Crystal record: Pb2ZrTaO6 (Fm-3m)

Pb2ZrTaO6 was modelled from BaTiO3 (Pm-3m) by replacing Ba by Sr, then replacing 50% of the Ti by Ta in an ordered pattern, then replacing Sr by Pb, then replacing Ti by Zr.

How was it computed?
Structure relaxed by PBEsol in the program VASP. Relaxed separately: the machine-learned potential MACE-MPA-0.

Computing times, on virtual CPUs of a shared server
Method | k-points | One run
PBEsol (VASP) | 8×8×8 | 2.5 min on 1 CPU
MACE-MPA-0 | n/a | under 1 s on 1 CPU
One run is the wall time to compute the 10-atom cell from scratch, at fixed geometry with those k-points, plus any analysis of its bands, orbitals and charges, which differs between methods.

The density of states is a broadened average over interpolated bands, and can be 20% or more from the value at the Fermi level itself.

Where are the atoms?
The crystal is cubic (Fm-3m). Its primitive cell in fractional coordinates:
a, b, c = 5.792, 5.792, 5.792 Å; α, β, γ = 90°, 60°, 60°
O 0.4884 0.7558 0.7558
O 0.5116 0.2442 0.2442
O 0 0.2442 0.7558
O 0 0.7558 0.2442
O 0 0.2442 0.2442
O 0 0.7558 0.7558
Ta 0 0 0
Zr 0 0.5 0.5
Pb 0.5 0.25 0.75
Pb 0.5 0.75 0.25

What does the calculation predict?
Formation energy (eV/atom): PBEsol gives −2.342, MACE-MPA-0 gives −2.403
Volume per atom (Å³): PBEsol gives 13.74, MACE-MPA-0 gives 14.28
Bulk modulus (GPa): MACE-MPA-0 gives 152
Density of states at E_F (states/eV per atom): PBEsol gives 0.43

It has no band gap in PBEsol, and the states at the Fermi level are mainly Ta d, Pb p and Zr d.

What is known of its stability?
At 0 K, MACE-MPA-0 finds it unstable, with imaginary vibration at the zone centre (down to 112i cm⁻¹).